Relaxed structures: NbTi3O8

In NbTi3O8, one Ti atom in 12 (site 1 of 2) was replaced by In or Hf. All runs used one cell of 48 atoms, in which the atoms and the lattice relaxed.

NbTi3O8 (C2/m), relaxed in r2SCAN+D3(BJ)-ATM:
{"group": "C2/m", "cell": {"a": 9.301, "b": 5.953, "c": 4.651, "beta": 90.42}, "sites": [["Nb", "2c", 0, 0, 0.5], ["O", "4i", 0.152, 0, 0.8067], ["O", "4i", 0.1529, 0.5, 0.8032], ["O", "8j", 0.0992, 0.2518, 0.3016], ["Ti", "2d", 0, 0.5, 0.5], ["Ti", "4e", 0.25, 0.25, 0]]}

NbTi3O8 (C2/m), relaxed in HSE12:
{"group": "C2/m", "cell": {"a": 9.3, "b": 5.884, "c": 4.647, "beta": 90.56}, "sites": [["Nb", "2c", 0, 0, 0.5], ["O", "4i", 0.1523, 0, 0.806], ["O", "4i", 0.1539, 0.5, 0.805], ["O", "8j", 0.1013, 0.2515, 0.2967], ["Ti", "2d", 0, 0.5, 0.5], ["Ti", "4e", 0.25, 0.25, 0]]}

NbTi3O8 (C2/m), relaxed in HSE06:
{"group": "C2/m", "cell": {"a": 9.3, "b": 5.913, "c": 4.652, "beta": 90.49}, "sites": [["Nb", "2c", 0, 0, 0.5], ["O", "4i", 0.152, 0, 0.8073], ["O", "4i", 0.1533, 0.5, 0.8051], ["O", "8j", 0.1003, 0.2515, 0.3003], ["Ti", "2d", 0, 0.5, 0.5], ["Ti", "4e", 0.25, 0.25, 0]]}

In substituting for Ti (site 1 of 2) in NbTi3O8 (C2/m), 1 in 12, relaxed in r2SCAN:
{"group": "C2/m", "cell": {"a": 9.337, "b": 12.017, "c": 9.351, "beta": 90.38}, "sites": [["In", "2d", 0, 0.5, 0.5], ["Nb", "2a", 0, 0, 0], ["Nb", "2b", 0, 0.5, 0], ["Nb", "4h", 0, 0.2457, 0.5], ["O", "4i", 0.1516, 0.5, 0.1544], ["O", "4i", 0.1529, 0, 0.1496], ["O", "4i", 0.1537, 0, 0.6524], ["O", "4i", 0.1578, 0.5, 0.6628], ["O", "8j", 0.0974, 0.1252, 0.9015], ["O", "8j", 0.0991, 0.1226, 0.4001], ["O", "8j", 0.0992, 0.374, 0.9028], ["O", "8j", 0.1052, 0.3633, 0.3975], ["O", "8j", 0.151, 0.2508, 0.6559], ["O", "8j", 0.153, 0.2502, 0.15], ["Ti", "2c", 0, 0, 0.5], ["Ti", "4g", 0, 0.2507, 0], ["Ti", "8j", 0.2496, 0.3742, 0.2507], ["Ti", "8j", 0.2498, 0.1251, 0.2472]]}

In substituting for Ti (site 1 of 2) in NbTi3O8 (C2/m), 1 in 12, relaxed in PBEsol:
{"group": "C2/m", "cell": {"a": 9.327, "b": 11.946, "c": 9.341, "beta": 90.43}, "sites": [["In", "2d", 0, 0.5, 0.5], ["Nb", "2a", 0, 0, 0], ["Nb", "2b", 0, 0.5, 0], ["Nb", "4h", 0, 0.245, 0.5], ["O", "4i", 0.1517, 0.5, 0.1542], ["O", "4i", 0.1532, 0, 0.1494], ["O", "4i", 0.1533, 0, 0.6523], ["O", "4i", 0.1575, 0.5, 0.6631], ["O", "8j", 0.0972, 0.1253, 0.9014], ["O", "8j", 0.0993, 0.3738, 0.9027], ["O", "8j", 0.0998, 0.1223, 0.3995], ["O", "8j", 0.1059, 0.3628, 0.3972], ["O", "8j", 0.1506, 0.2509, 0.656], ["O", "8j", 0.1531, 0.2502, 0.1496], ["Ti", "2c", 0, 0, 0.5], ["Ti", "4g", 0, 0.2508, 0], ["Ti", "8j", 0.2496, 0.3743, 0.2508], ["Ti", "8j", 0.2498, 0.1253, 0.247]]}

In substituting for Ti (site 1 of 2) in NbTi3O8 (C2/m), 1 in 12, relaxed in r2SCAN+D3(BJ)-ATM:
{"group": "C2/m", "cell": {"a": 9.316, "b": 12.002, "c": 9.331, "beta": 90.37}, "sites": [["In", "2d", 0, 0.5, 0.5], ["Nb", "2a", 0, 0, 0], ["Nb", "2b", 0, 0.5, 0], ["Nb", "4h", 0, 0.2459, 0.5], ["O", "4i", 0.1516, 0.5, 0.1543], ["O", "4i", 0.1529, 0, 0.1495], ["O", "4i", 0.1534, 0, 0.6523], ["O", "4i", 0.1576, 0.5, 0.6628], ["O", "8j", 0.0975, 0.1252, 0.9014], ["O", "8j", 0.0992, 0.1225, 0.4001], ["O", "8j", 0.0993, 0.3739, 0.9028], ["O", "8j", 0.1054, 0.3634, 0.3975], ["O", "8j", 0.1509, 0.2509, 0.6559], ["O", "8j", 0.1529, 0.2501, 0.1499], ["Ti", "2c", 0, 0, 0.5], ["Ti", "4g", 0, 0.2507, 0], ["Ti", "8j", 0.2497, 0.1252, 0.2473], ["Ti", "8j", 0.2498, 0.3742, 0.2505]]}

In substituting for Ti (site 1 of 2) in NbTi3O8 (C2/m), 1 in 12, relaxed in HSE06 (doubtful: the cells may differ in a second way, such as a distortion that only some of them made, so their differences needn't come from the stated change):
{"group": "C2/m", "cell": {"a": 9.346, "b": 11.901, "c": 9.368, "beta": 90.9}, "sites": [["In", "2d", 0, 0.5, 0.5], ["Nb", "2a", 0, 0, 0], ["Nb", "2b", 0, 0.5, 0], ["Nb", "4h", 0, 0.2312, 0.5], ["O", "4i", 0.1518, 0.5, 0.1548], ["O", "4i", 0.1538, 0.5, 0.6678], ["O", "4i", 0.1548, 0, 0.6545], ["O", "4i", 0.1565, 0, 0.1465], ["O", "8j", 0.0938, 0.1258, 0.9032], ["O", "8j", 0.0961, 0.3742, 0.9052], ["O", "8j", 0.1059, 0.3632, 0.3987], ["O", "8j", 0.1089, 0.1234, 0.3926], ["O", "8j", 0.1478, 0.2492, 0.6572], ["O", "8j", 0.155, 0.2509, 0.149], ["Ti", "2c", 0, 0, 0.5], ["Ti", "4g", 0, 0.2467, 0], ["Ti", "8j", 0.2411, 0.374, 0.2592], ["Ti", "8j", 0.2471, 0.375, 0.7542]]}

Hf substituting for Ti (site 1 of 2) in NbTi3O8 (C2/m), 1 in 12, relaxed in r2SCAN:
{"group": "C2/m", "cell": {"a": 9.342, "b": 11.993, "c": 9.354, "beta": 90.41}, "sites": [["Hf", "2d", 0, 0.5, 0.5], ["Nb", "2a", 0, 0, 0], ["Nb", "2b", 0, 0.5, 0], ["Nb", "4h", 0, 0.2422, 0.5], ["O", "4i", 0.1521, 0.5, 0.1536], ["O", "4i", 0.1529, 0, 0.6522], ["O", "4i", 0.1538, 0, 0.1496], ["O", "4i", 0.1544, 0.5, 0.6599], ["O", "8j", 0.098, 0.1252, 0.9012], ["O", "8j", 0.0991, 0.3736, 0.9023], ["O", "8j", 0.1014, 0.123, 0.3982], ["O", "8j", 0.102, 0.3686, 0.4001], ["O", "8j", 0.1515, 0.2499, 0.6544], ["O", "8j", 0.1528, 0.2503, 0.1511], ["Ti", "2c", 0, 0, 0.5], ["Ti", "4g", 0, 0.2513, 0], ["Ti", "8j", 0.2492, 0.1254, 0.7501], ["Ti", "8j", 0.2492, 0.1259, 0.2462]]}

Hf substituting for Ti (site 1 of 2) in NbTi3O8 (C2/m), 1 in 12, relaxed in PBEsol:
{"group": "C2/m", "cell": {"a": 9.329, "b": 11.923, "c": 9.341, "beta": 90.44}, "sites": [["Hf", "2d", 0, 0.5, 0.5], ["Nb", "2a", 0, 0, 0], ["Nb", "2b", 0, 0.5, 0], ["Nb", "4h", 0, 0.2425, 0.5], ["O", "4i", 0.152, 0.5, 0.1536], ["O", "4i", 0.1527, 0, 0.6521], ["O", "4i", 0.1537, 0, 0.1495], ["O", "4i", 0.1543, 0.5, 0.6599], ["O", "8j", 0.0981, 0.1254, 0.901], ["O", "8j", 0.0994, 0.3735, 0.9021], ["O", "8j", 0.1013, 0.1226, 0.3982], ["O", "8j", 0.1022, 0.3683, 0.3999], ["O", "8j", 0.1514, 0.2501, 0.6543], ["O", "8j", 0.1526, 0.2504, 0.151], ["Ti", "2c", 0, 0, 0.5], ["Ti", "4g", 0, 0.2514, 0], ["Ti", "8j", 0.2489, 0.1254, 0.7502], ["Ti", "8j", 0.2491, 0.1259, 0.2462]]}

Hf substituting for Ti (site 1 of 2) in NbTi3O8 (C2/m), 1 in 12, relaxed in r2SCAN+D3(BJ)-ATM:
{"group": "C2/m", "cell": {"a": 9.322, "b": 11.979, "c": 9.335, "beta": 90.41}, "sites": [["Hf", "2d", 0, 0.5, 0.5], ["Nb", "2a", 0, 0, 0], ["Nb", "2b", 0, 0.5, 0], ["Nb", "4h", 0, 0.2424, 0.5], ["O", "4i", 0.152, 0.5, 0.1537], ["O", "4i", 0.1528, 0, 0.6521], ["O", "4i", 0.1537, 0, 0.1495], ["O", "4i", 0.1543, 0.5, 0.66], ["O", "8j", 0.0982, 0.1253, 0.901], ["O", "8j", 0.0993, 0.3737, 0.9022], ["O", "8j", 0.1014, 0.1229, 0.3982], ["O", "8j", 0.1022, 0.3686, 0.4], ["O", "8j", 0.1514, 0.25, 0.6544], ["O", "8j", 0.1526, 0.2503, 0.151], ["Ti", "2c", 0, 0, 0.5], ["Ti", "4g", 0, 0.2512, 0], ["Ti", "8j", 0.2491, 0.1254, 0.7501], ["Ti", "8j", 0.2492, 0.1259, 0.2462]]}

Hf substituting for Ti (site 1 of 2) in NbTi3O8 (C2/m), 1 in 12, relaxed in HSE12 (doubtful: the cells may differ in a second way, such as a distortion that only some of them made, so their differences needn't come from the stated change):
{"group": "C2/m", "cell": {"a": 9.316, "b": 11.873, "c": 9.345, "beta": 90.79}, "sites": [["Hf", "2d", 0, 0.5, 0.5], ["Nb", "2a", 0, 0, 0], ["Nb", "2b", 0, 0.5, 0], ["Nb", "4h", 0, 0.231, 0.5], ["O", "4i", 0.1506, 0.5, 0.6643], ["O", "4i", 0.1524, 0.5, 0.1539], ["O", "4i", 0.1543, 0, 0.6563], ["O", "4i", 0.1569, 0, 0.1467], ["O", "8j", 0.0949, 0.1257, 0.903], ["O", "8j", 0.0961, 0.3738, 0.9052], ["O", "8j", 0.1038, 0.3676, 0.4009], ["O", "8j", 0.1095, 0.1239, 0.3918], ["O", "8j", 0.1485, 0.2484, 0.6581], ["O", "8j", 0.1543, 0.2514, 0.1499], ["Ti", "2c", 0, 0, 0.5], ["Ti", "4g", 0, 0.2486, 0], ["Ti", "8j", 0.2452, 0.3742, 0.2563], ["Ti", "8j", 0.2491, 0.3741, 0.7542]]}

Hf substituting for Ti (site 1 of 2) in NbTi3O8 (C2/m), 1 in 12, relaxed in HSE06 (doubtful: the cells may differ in a second way, such as a distortion that only some of them made, so their differences needn't come from the stated change):
{"group": "C2/m", "cell": {"a": 9.341, "b": 11.893, "c": 9.36, "beta": 90.76}, "sites": [["Hf", "2d", 0, 0.5, 0.5], ["Nb", "2a", 0, 0, 0], ["Nb", "2b", 0, 0.5, 0], ["Nb", "4h", 0, 0.2322, 0.5], ["O", "4i", 0.151, 0.5, 0.6638], ["O", "4i", 0.153, 0.5, 0.154], ["O", "4i", 0.1538, 0, 0.6552], ["O", "4i", 0.1571, 0, 0.1472], ["O", "8j", 0.0949, 0.1257, 0.9027], ["O", "8j", 0.096, 0.3737, 0.9047], ["O", "8j", 0.1037, 0.3679, 0.4006], ["O", "8j", 0.1087, 0.1236, 0.3926], ["O", "8j", 0.1487, 0.2486, 0.6569], ["O", "8j", 0.155, 0.2511, 0.1504], ["Ti", "2c", 0, 0, 0.5], ["Ti", "4g", 0, 0.2486, 0], ["Ti", "8j", 0.2456, 0.3744, 0.2556], ["Ti", "8j", 0.2491, 0.3741, 0.7544]]}
